Relaxed structures: ScCu9Al2

One point defect at a time was put into ScCu9Al2: Cu vacancy (6-fold site); Cu vacancy (7-fold site); O interstitial. The perfect cell has 36 atoms. Its lattice was held, and the atoms relaxed.

ScCu9Al2 (C2/m), relaxed in r2SCAN:
{"group": "C2/m", "cell": {"a": 8.338, "b": 4.814, "c": 8.347, "beta": 109.45}, "sites": [["Al", "4i", 0.1443, 0, 0.4329], ["Cu", "2d", 0, 0.5, 0.5], ["Cu", "4i", 0.0886, 0.5, 0.258], ["Cu", "4i", 0.1661, 0.5, 0.9981], ["Cu", "8j", 0.1651, 0.2462, 0.7419], ["Sc", "2a", 0, 0, 0]]}

ScCu9Al2 (C2/m), relaxed in PBEsol:
{"group": "C2/m", "cell": {"a": 8.308, "b": 4.796, "c": 8.327, "beta": 109.42}, "sites": [["Al", "4i", 0.1434, 0, 0.4303], ["Cu", "2d", 0, 0.5, 0.5], ["Cu", "4i", 0.0884, 0.5, 0.2577], ["Cu", "4i", 0.1662, 0.5, 0.9984], ["Cu", "8j", 0.1651, 0.2463, 0.7422], ["Sc", "2a", 0, 0, 0]]}

A neutral Cu vacancy (6-fold site) in ScCu9Al2 (C2/m), 36-atom cell, relaxed in r2SCAN:
{"group": "C2/m", "cell": {"a": 8.338, "b": 14.442, "c": 8.347, "beta": 109.45}, "sites": [["Al", "4i", 0.1031, 0.5, 0.4003], ["Al", "8j", 0.1344, 0.1778, 0.425], ["Cu", "4h", 0, 0.3441, 0.5], ["Cu", "4i", 0.1049, 0, 0.3988], ["Cu", "4i", 0.1434, 0, 0.964], ["Cu", "8j", 0.0691, 0.3391, 0.244], ["Cu", "8j", 0.1613, 0.0837, 0.7035], ["Cu", "8j", 0.1767, 0.2501, 0.7381], ["Cu", "8j", 0.1834, 0.3403, 0.0064], ["Cu", "8j", 0.2114, 0.4185, 0.7503], ["Sc", "2b", 0, 0.5, 0], ["Sc", "4g", 0, 0.1777, 0]]}

A neutral Cu vacancy (6-fold site) in ScCu9Al2 (C2/m), 36-atom cell, relaxed in PBEsol:
{"group": "C2/m", "cell": {"a": 8.308, "b": 14.389, "c": 8.327, "beta": 109.42}, "sites": [["Al", "4i", 0.102, 0.5, 0.3977], ["Al", "8j", 0.1332, 0.1777, 0.4227], ["Cu", "4h", 0, 0.3452, 0.5], ["Cu", "4i", 0.1054, 0, 0.3985], ["Cu", "4i", 0.141, 0, 0.9618], ["Cu", "8j", 0.0678, 0.3392, 0.2427], ["Cu", "8j", 0.1616, 0.0838, 0.7025], ["Cu", "8j", 0.1769, 0.2502, 0.7376], ["Cu", "8j", 0.1844, 0.3403, 0.0075], ["Cu", "8j", 0.2131, 0.4183, 0.7524], ["Sc", "2b", 0, 0.5, 0], ["Sc", "4g", 0, 0.1776, 0]]}

A neutral O interstitial in ScCu9Al2 (C2/m), 36-atom cell, relaxed in r2SCAN:
37
Lattice="-7.2209 -4.169 0 7.2209 -4.169 0 2.407 1.3897 7.8708" pbc="T T T"
Cu -4.878 -2.888 0.02
Cu -0.034 -2.797 0.028
Cu 4.81 -2.824 0.015
Cu 2.349 -1.431 0.038
Cu -0.028 -5.649 0.053
Cu -2.408 -1.436 0.095
O 2.383 -4.236 1.924
Cu 5.566 -4.155 1.944
Cu 0.827 -7.009 1.952
Cu -1.465 -5.886 2.004
Cu -4.377 -4.245 2.02
Cu 0.268 -4.144 2.046
Cu -1.464 -2.536 2.05
Cu 3.506 -2.437 2.036
Cu 0.753 -1.496 1.954
Cu 3.358 -6.111 2.052
Al -2.434 -4.243 3.612
Al 2.382 -4.208 3.718
Al -0.045 -0.061 3.8
Cu 0.029 -5.708 3.881
Cu 4.814 -5.454 3.882
Cu 2.269 -1.504 3.887
Al -4.84 -2.847 4.388
Al -0.043 -2.847 4.436
Al 4.781 -2.815 4.455
Cu -1.257 -4.926 5.839
Cu 1.167 -4.898 5.826
Cu -2.42 -2.847 5.773
Cu 3.584 -0.74 5.812
Cu 3.573 -4.91 5.86
Cu 2.384 -2.84 5.897
Cu 7.153 -2.846 5.91
Cu -1.224 -0.761 5.94
Cu 1.159 -0.747 5.882
Sc -4.845 -2.836 7.462
Sc -0.032 -2.842 7.624
Sc 4.78 -2.835 7.784

A neutral O interstitial in ScCu9Al2 (C2/m), 36-atom cell, relaxed in PBEsol:
37
Lattice="-7.1946 -4.1538 0 7.1946 -4.1538 0 2.3982 1.3846 7.8532" pbc="T T T"
Cu -4.857 -2.881 0.022
Cu -0.035 -2.785 0.029
Cu 4.791 -2.811 0.017
Cu 2.344 -1.427 0.033
Cu -0.028 -5.626 0.054
Cu -2.402 -1.432 0.09
Cu 0.824 -6.979 1.944
O 2.373 -4.221 1.902
Cu 5.537 -4.144 1.936
Cu 0.759 -1.494 1.945
Cu 3.34 -6.079 2.044
Cu -1.461 -5.861 2.002
Cu -4.355 -4.232 2.016
Cu 0.277 -4.128 2.039
Cu -1.461 -2.527 2.044
Cu 3.486 -2.439 2.029
Al -2.423 -4.225 3.6
Al 2.373 -4.194 3.711
Al -0.046 -0.062 3.783
Cu 0.039 -5.684 3.872
Cu 4.79 -5.429 3.874
Cu 2.257 -1.507 3.879
Al -4.818 -2.835 4.383
Al -0.044 -2.839 4.434
Al 4.76 -2.803 4.455
Cu -1.251 -4.908 5.825
Cu 1.163 -4.88 5.823
Cu -2.411 -2.836 5.763
Cu 3.569 -0.736 5.798
Cu 3.559 -4.894 5.855
Cu 2.376 -2.829 5.891
Cu 7.13 -2.835 5.895
Cu -1.22 -0.759 5.925
Cu 1.155 -0.744 5.87
Sc -4.828 -2.826 7.45
Sc -0.03 -2.83 7.615
Sc 4.762 -2.826 7.757
